Relaxed structures: PdAuSn8

Biaxial strain was applied to PdAuSn8 in the (001) plane. Positive strain is tensile. Indices refer to the conventional cell of the ordered crystal (C222). The atoms and the rest of the lattice relaxed, so that the only stress is the imposed one.

PdAuSn8 (C222), -0.75% biaxial strain in the (001) plane, relaxed in PBE (GPAW):
{"group": "C222", "cell": {"a": 6.527, "b": 11.608, "c": 6.654}, "sites": [["Au", "2a", 0, 0, 0], ["Pd", "2c", 0, 0.5, 0.5], ["Sn", "8l", 0.1558, 0.3713, 0.1745], ["Sn", "8l", 0.1679, 0.126, 0.6625]]}

PdAuSn8 (C222), +0.75% biaxial strain in the (001) plane, relaxed in PBE (GPAW):
{"group": "C222", "cell": {"a": 6.626, "b": 11.784, "c": 6.567}, "sites": [["Au", "2a", 0, 0, 0], ["Pd", "2c", 0, 0.5, 0.5], ["Sn", "8l", 0.1595, 0.3715, 0.1735], ["Sn", "8l", 0.1717, 0.1263, 0.6613]]}

PdAuSn8 (C222), +1.5% biaxial strain in the (001) plane, relaxed in PBE (GPAW):
{"group": "C222", "cell": {"a": 6.675, "b": 11.871, "c": 6.523}, "sites": [["Au", "2a", 0, 0, 0], ["Pd", "2c", 0, 0.5, 0.5], ["Sn", "8l", 0.1613, 0.3715, 0.1729], ["Sn", "8l", 0.1736, 0.1263, 0.6609]]}

PdAuSn8 (C222), +1.5% biaxial strain in the (001) plane, other dimensions held, relaxed in PBE (GPAW):
{"group": "C222", "cell": {"a": 6.675, "b": 11.871, "c": 6.613}, "sites": [["Au", "2a", 0, 0, 0], ["Pd", "2c", 0, 0.5, 0.5], ["Sn", "8l", 0.1601, 0.3726, 0.1735], ["Sn", "8l", 0.1725, 0.1254, 0.661]]}
